Relaxed structures: RbKAuAs

Hydrostatic pressure was applied to RbKAuAs. The atoms and the lattice relaxed at each pressure.

RbKAuAs (Ama2), relaxed in r2SCAN+D4 (VASP):
{"group": "Ama2", "cell": {"a": 6.351, "b": 7.648, "c": 10.157}, "sites": [["As", "4b", 0.25, 0.2473, 0.8305], ["Au", "4a", 0, 0, 0.324], ["K", "4b", 0.25, 0.3467, 0.1569], ["Rb", "4b", 0.25, 0.3474, 0.4988]]}

RbKAuAs (Ama2), at 1.5 GPa, relaxed in r2SCAN (our DFT code):
{"group": "Ama2", "cell": {"a": 6.187, "b": 7.618, "c": 9.993}, "sites": [["As", "4b", 0.25, 0.2426, 0.8303], ["Au", "4a", 0, 0, 0.3242], ["K", "4b", 0.25, 0.3492, 0.1562], ["Rb", "4b", 0.25, 0.3496, 0.4995]]}

RbKAuAs (Ama2), at 1.5 GPa, relaxed in PBEsol (our DFT code):
{"group": "Ama2", "cell": {"a": 6.078, "b": 7.567, "c": 9.925}, "sites": [["As", "4b", 0.25, 0.2399, 0.8304], ["Au", "4a", 0, 0, 0.3242], ["K", "4b", 0.25, 0.3499, 0.1552], ["Rb", "4b", 0.25, 0.3501, 0.5004]]}

RbKAuAs (Ama2), at 1.5 GPa, relaxed in r2SCAN+D4 (VASP):
{"group": "Ama2", "cell": {"a": 6.154, "b": 7.601, "c": 9.949}, "sites": [["As", "4b", 0.25, 0.2414, 0.8303], ["Au", "4a", 0, 0, 0.3242], ["K", "4b", 0.25, 0.3498, 0.156], ["Rb", "4b", 0.25, 0.35, 0.4997]]}

RbKAuAs (Ama2), at 3 GPa, relaxed in r2SCAN (our DFT code):
{"group": "Ama2", "cell": {"a": 6.043, "b": 7.568, "c": 9.826}, "sites": [["As", "4b", 0.25, 0.238, 0.8302], ["Au", "4a", 0, 0, 0.3244], ["K", "4b", 0.25, 0.3513, 0.1554], ["Rb", "4b", 0.25, 0.3512, 0.5003]]}

RbKAuAs (Ama2), at 3 GPa, relaxed in PBEsol (our DFT code):
{"group": "Ama2", "cell": {"a": 5.944, "b": 7.509, "c": 9.758}, "sites": [["As", "4b", 0.25, 0.2352, 0.8303], ["Au", "4a", 0, 0, 0.3244], ["K", "4b", 0.25, 0.3519, 0.1543], ["Rb", "4b", 0.25, 0.3514, 0.5012]]}

RbKAuAs (Ama2), at 3 GPa, relaxed in r2SCAN+D4 (VASP):
{"group": "Ama2", "cell": {"a": 6.018, "b": 7.55, "c": 9.789}, "sites": [["As", "4b", 0.25, 0.237, 0.8302], ["Au", "4a", 0, 0, 0.3244], ["K", "4b", 0.25, 0.3518, 0.1551], ["Rb", "4b", 0.25, 0.3513, 0.5005]]}

RbKAuAs (Ama2), at 6 GPa, relaxed in r2SCAN (our DFT code):
{"group": "Ama2", "cell": {"a": 5.847, "b": 7.472, "c": 9.579}, "sites": [["As", "4b", 0.25, 0.2312, 0.8299], ["Au", "4a", 0, 0, 0.3248], ["K", "4b", 0.25, 0.3537, 0.1539], ["Rb", "4b", 0.25, 0.3528, 0.5016]]}

RbKAuAs (Ama2), at 6 GPa, relaxed in PBEsol (our DFT code):
{"group": "Ama2", "cell": {"a": 5.76, "b": 7.405, "c": 9.509}, "sites": [["As", "4b", 0.25, 0.2282, 0.8301], ["Au", "4a", 0, 0, 0.3246], ["K", "4b", 0.25, 0.3538, 0.1529], ["Rb", "4b", 0.25, 0.3525, 0.5026]]}

RbKAuAs (Ama2), at 6 GPa, relaxed in r2SCAN+D4 (VASP):
{"group": "Ama2", "cell": {"a": 5.831, "b": 7.454, "c": 9.549}, "sites": [["As", "4b", 0.25, 0.2305, 0.8299], ["Au", "4a", 0, 0, 0.3248], ["K", "4b", 0.25, 0.3538, 0.1537], ["Rb", "4b", 0.25, 0.3527, 0.5018]]}
